Monoclinic TiV3B4 from first principles

This crystal was derived from VB (Cmcm) by replacing 25% of the V by Ti in an ordered pattern.

Method
We optimised the atoms and lattice with plane-wave r2SCAN in VASP, keeping the symmetry. We then ran RPA@r2SCAN (VASP) on the result. For comparison we relaxed it with the machine-learned potential MACE-MPA-0.

Computing times, on virtual CPUs of a shared Intel Xeon server
Method | k-points | One run
r2SCAN (VASP) | 9×9×9 | 3.5 min on 2 CPUs
RPA@r2SCAN (VASP) | n/a | 44 min on 16 CPUs
MACE-MPA-0 | n/a | under 1 s on 1 CPU
One run is the wall time to compute the 8-atom cell from scratch, at fixed geometry with those k-points, plus any analysis of its bands, orbitals and charges, which differs between methods. The RPA's time for a cell covers about twenty starts of its program, on the primitive cell and several k-meshes, which count as one run.

The RPA's numerical error is about 5 meV per atom in a crystal with a clear gap and 15 in one without, or at times three times that, so it doesn't resolve smaller differences. The density of states is a broadened average over interpolated bands, and can be 20% or more from the value at the Fermi level itself.

Structure
The crystal is monoclinic, Cm (No. 8), with a = 6.157 Å, b = 5.967 Å, c = 4.353 Å, β = 110.7°. Its sites are B 2a (0.653, 0, 0.120), 2a (0.158, 0, 0.129), 4b (0.096, 0.249, 0.881); Ti 2a (0.800, 0, 0.701); V 2a (0.302, 0, 0.706), 4b (0.448, 0.250, 0.291).

Stability
At 0 K, MACE-MPA-0 finds no imaginary vibration in a supercell of 64 atoms. Its r2SCAN energy of mixing from VB and TiB in the Cmcm structure is +6 meV/atom. In RPA@r2SCAN (VASP), at the r2SCAN geometry, this crystal's energy of mixing from VB and TiB in the Cmcm structure is −0.1 meV/atom.

Properties
Method | Formation energy (eV/atom) | Volume per atom (Å³) | Bulk modulus (GPa) | Density of states within 0.4 eV of E_F (states/eV per atom)
r2SCAN | −0.900 | 9.35 | n/a | 0.33
RPA@r2SCAN | −0.843 | n/a | n/a | n/a
MACE-MPA-0 | −0.854 | 9.48 | 285 | n/a

It has no band gap in r2SCAN, and the states at the Fermi level are mainly V d.